Relaxed structures: K2NaInP2

One point defect at a time was put into K2NaInP2: K vacancy; P interstitial; H interstitial. The perfect cell has 24 atoms. Its lattice was held, and the atoms relaxed.

A neutral K vacancy in K2NaInP2 (C2/c), 24-atom cell, spin-polarized, relaxed in PBEsol:
23
Lattice="3.295 7.4228 -3.2911 3.295 -7.4228 -3.2911 -6.5913 0 -6.5836" pbc="T T T"
Na 0.01 0.044 -11.503
P 1.89 -1.475 -9.886
P -1.961 1.467 -9.928
K -1.473 4.704 -9.859
K -1.578 -2.694 -9.618
In -3.347 0.046 -8.256
Na 0.074 0.222 -8.346
In 3.294 0.029 -8.239
K 1.677 4.703 -6.811
K 1.423 -2.644 -6.619
P 4.688 -1.505 -6.601
P -1.839 -1.256 -6.592
P -4.758 1.483 -6.635
K -1.612 2.598 -6.573
P 1.907 1.421 -6.505
In 3.287 -0.123 -4.923
Na 0.025 0.021 -4.882
In -3.345 0.127 -4.908
K 1.73 -4.848 -3.289
P 1.875 -1.568 -3.258
P -1.833 1.474 -3.263
K 1.568 2.68 -3.28
Na -0.01 -0.106 -1.634

A neutral P interstitial in K2NaInP2 (C2/c), 24-atom cell, spin-polarized, relaxed in PBEsol:
25
Lattice="3.295 7.4228 -3.2911 3.295 -7.4228 -3.2911 -6.5913 0 -6.5836" pbc="T T T"
Na -0.049 -0.086 -11.551
K -1.845 4.763 -9.985
K -1.753 -2.779 -9.947
P -1.947 1.375 -9.925
In -3.386 -0.084 -8.311
Na -0.067 -0.119 -8.306
In 3.281 -0.118 -8.118
K -1.595 2.792 -7.147
P -1.983 -1.723 -6.775
K -1.612 -4.984 -6.667
P -4.819 1.406 -6.693
K 1.681 4.616 -6.653
P -1.297 6.029 -6.659
K 1.528 -2.661 -6.644
P 1.763 1.343 -6.581
P 4.671 -1.667 -6.518
P 1.422 -5.567 -5.616
In -3.316 -0.123 -5.184
Na -0.076 -0.215 -5.129
In 3.214 -0.105 -4.957
P -1.821 1.814 -4.423
K 1.35 2.462 -3.359
P 1.717 -1.516 -3.32
K 1.709 -4.726 -2.867
Na -0.08 -0.127 -1.593

A neutral H interstitial in K2NaInP2 (C2/c), 24-atom cell, relaxed in PBEsol:
25
Lattice="3.295 7.4228 -3.2911 3.295 -7.4228 -3.2911 -6.5913 0 -6.5836" pbc="T T T"
Na -0.002 0.062 -11.522
K -1.624 -2.525 -10.044
P 1.867 -1.482 -9.928
P -1.896 1.489 -9.914
K -1.696 4.778 -9.946
H -0.933 -4.702 -8.985
In -3.282 -0.061 -8.304
Na -0.009 -0.022 -8.266
In 3.289 0.02 -8.285
K 1.569 -2.627 -6.681
P -1.871 -1.504 -6.616
P 4.745 -1.413 -6.632
P 1.853 1.498 -6.639
K -1.563 2.622 -6.644
K 1.736 4.816 -6.603
K -1.731 -4.765 -6.474
P -4.737 1.61 -6.542
In -3.259 -0.025 -4.965
Na -0.018 0.001 -5.006
In 3.259 0.028 -4.994
P 1.808 -1.492 -3.401
K 1.587 2.644 -3.356
K 1.674 -4.771 -3.345
P -1.885 1.519 -3.341
Na -0.004 0.04 -1.734
